Relaxed structures: Pt2NiAgAl6

Films of Pt2NiAgAl6 with (11-20) faces were cut to different thicknesses. Each has the bulk's composition, and bare surfaces. Indices refer to the conventional cell of the ordered crystal (P3m1). The in-plane lattice was held at the bulk's, and all atoms relaxed.

The (11-20) surface of Pt2NiAgAl6 (P3m1), 4.2 Å film, relaxed in r2SCAN:
20
Lattice="10.292 0 0 0 7.2683 0 0 0 15.0943" pbc="T T F"
Ag 4.341 6.111 6.273
Al 0.008 1.162 6.532
Al 5.288 1.372 6.498
Pt 0.889 3.574 6.501
Al 3.387 3.632 6.498
Pt 9.418 6.008 6.506
Al 1.741 5.973 6.578
Al 6.941 5.965 6.645
Ni 5.877 3.703 6.704
Al 8.422 3.688 6.664
Ni 5.877 0.069 8.39
Al 8.422 0.053 8.43
Al 6.941 2.331 8.45
Al 1.741 2.339 8.516
Pt 9.418 2.374 8.588
Al 0.008 4.796 8.562
Al 5.288 5.006 8.596
Pt 0.889 7.208 8.594
Al 3.387 7.266 8.597
Ag 4.341 2.476 8.821

The (11-20) surface of Pt2NiAgAl6 (P3m1), 4.2 Å film, relaxed in PBEsol:
20
Lattice="10.2724 0 0 0 7.2552 0 0 0 15.0943" pbc="T T F"
Ag 4.34 6.093 6.293
Al -0.001 1.165 6.507
Al 5.278 1.365 6.482
Pt 0.871 3.579 6.511
Al 3.377 3.622 6.497
Pt 9.411 5.992 6.511
Al 8.404 3.672 6.648
Al 1.747 5.965 6.573
Al 6.931 5.96 6.633
Ni 5.869 3.7 6.705
Al 8.404 0.044 8.446
Ni 5.869 0.072 8.389
Al 1.747 2.337 8.521
Al 6.931 2.333 8.462
Pt 9.411 2.365 8.583
Al -0.001 4.792 8.587
Al 5.278 4.993 8.613
Pt 0.871 7.206 8.584
Al 3.377 7.25 8.598
Ag 4.34 2.465 8.801

The (11-20) surface of Pt2NiAgAl6 (P3m1), 6.3 Å film, relaxed in r2SCAN:
30
Lattice="10.292 0 0 0 7.2683 0 0 0 17.1886" pbc="T T F"
Al 3.339 3.656 6.426
Ag 4.369 6.088 6.411
Al 10.253 1.182 6.458
Al 5.522 1.3 6.468
Al 1.736 5.945 6.549
Pt 0.816 3.58 6.578
Al 8.379 3.692 6.578
Al 6.948 5.981 6.566
Pt 9.415 6.061 6.611
Ni 5.887 3.661 6.65
Pt 0.907 0.034 8.594
Ni 5.874 0.07 8.594
Pt 9.363 2.339 8.594
Al 1.751 2.43 8.594
Ag 4.299 2.428 8.594
Al 6.91 2.456 8.594
Al 10.244 4.819 8.594
Al 5.419 4.912 8.594
Al 3.366 7.252 8.594
Al 8.354 7.26 8.594
Ni 5.887 3.661 10.538
Pt 0.816 3.58 10.611
Al 8.379 3.692 10.61
Al 1.736 5.945 10.639
Al 6.948 5.981 10.622
Pt 9.415 6.061 10.577
Al 10.253 1.182 10.73
Al 5.522 1.3 10.72
Al 3.339 3.656 10.763
Ag 4.369 6.088 10.777

The (11-20) surface of Pt2NiAgAl6 (P3m1), 6.3 Å film, relaxed in PBEsol:
30
Lattice="10.2724 0 0 0 7.2552 0 0 0 17.1886" pbc="T T F"
Al 10.231 1.182 6.446
Al 3.336 3.647 6.436
Ag 4.364 6.079 6.417
Al 5.507 1.292 6.458
Al 1.741 5.943 6.547
Pt 0.808 3.579 6.578
Al 8.364 3.678 6.57
Al 6.935 5.968 6.567
Pt 9.403 6.048 6.609
Ni 5.873 3.655 6.654
Pt 0.89 0.037 8.594
Ni 5.861 0.072 8.594
Pt 9.357 2.333 8.594
Al 1.756 2.428 8.594
Ag 4.302 2.414 8.594
Al 6.901 2.458 8.594
Al 10.223 4.811 8.594
Al 5.386 4.905 8.594
Al 3.357 7.233 8.594
Al 8.337 7.245 8.594
Ni 5.873 3.655 10.534
Pt 0.808 3.579 10.611
Al 8.364 3.678 10.618
Al 1.741 5.943 10.641
Al 6.935 5.968 10.622
Pt 9.403 6.048 10.58
Al 10.231 1.182 10.743
Al 5.507 1.292 10.731
Al 3.336 3.647 10.752
Ag 4.364 6.079 10.772

The (11-20) surface of Pt2NiAgAl6 (P3m1), 8.4 Å film, relaxed in r2SCAN:
40
Lattice="10.292 0 0 0 7.2683 0 0 0 19.2828" pbc="T T F"
Al 3.35 3.614 6.429
Ag 4.376 6.064 6.384
Al 10.248 1.185 6.48
Al 5.463 1.3 6.477
Pt 0.809 3.573 6.545
Al 1.72 5.948 6.507
Al 6.955 5.996 6.512
Al 8.393 3.701 6.572
Pt 9.431 6.062 6.571
Ni 5.88 3.662 6.657
Al 3.332 0.027 8.459
Al 1.754 2.419 8.547
Al 8.358 7.255 8.545
Ni 5.883 0.043 8.609
Al 6.925 2.43 8.563
Al 10.256 4.825 8.566
Al 5.524 4.887 8.599
Pt 0.869 0.006 8.659
Pt 9.372 2.38 8.663
Ag 4.315 2.459 8.688
Pt 0.869 3.64 10.624
Pt 9.372 6.014 10.62
Ag 4.315 6.093 10.594
Al 10.256 1.191 10.717
Al 5.524 1.253 10.684
Al 8.358 3.621 10.738
Ni 5.883 3.677 10.674
Al 1.754 6.053 10.736
Al 6.925 6.064 10.72
Al 3.332 3.662 10.824
Ni 5.88 0.028 12.626
Al 8.393 0.067 12.711
Pt 9.431 2.428 12.712
Pt 0.809 7.207 12.737
Al 1.72 2.314 12.776
Al 6.955 2.362 12.771
Al 10.248 4.82 12.802
Al 5.463 4.934 12.806
Ag 4.376 2.43 12.899
Al 3.35 7.248 12.854

The (11-20) surface of Pt2NiAgAl6 (P3m1), 8.4 Å film, relaxed in PBEsol:
40
Lattice="10.2724 0 0 0 7.2552 0 0 0 19.2828" pbc="T T F"
Al 3.345 3.604 6.438
Ag 4.372 6.05 6.399
Al 10.225 1.186 6.471
Al 5.446 1.292 6.473
Al 1.726 5.94 6.512
Al 6.942 5.987 6.508
Pt 0.799 3.572 6.55
Al 8.377 3.686 6.567
Pt 9.418 6.049 6.571
Ni 5.869 3.656 6.658
Al 3.328 0.027 8.466
Al 8.339 7.241 8.549
Ni 5.869 0.046 8.613
Al 1.757 2.417 8.553
Al 6.914 2.427 8.564
Al 10.234 4.816 8.57
Al 5.503 4.882 8.599
Pt 0.857 0.008 8.654
Pt 9.364 2.374 8.662
Ag 4.313 2.456 8.685
Pt 0.857 3.635 10.629
Pt 9.364 6.001 10.621
Ag 4.313 6.083 10.598
Al 10.234 1.188 10.713
Al 5.503 1.254 10.683
Al 8.339 3.613 10.734
Ni 5.869 3.674 10.67
Al 1.757 6.045 10.729
Al 6.914 6.055 10.719
Al 3.328 3.655 10.817
Ni 5.869 0.029 12.624
Al 8.377 0.059 12.716
Pt 9.418 2.422 12.712
Pt 0.799 7.2 12.733
Al 1.726 2.312 12.771
Al 6.942 2.359 12.775
Al 10.225 4.814 12.812
Al 5.446 4.92 12.809
Al 3.345 7.232 12.845
Ag 4.372 2.422 12.884
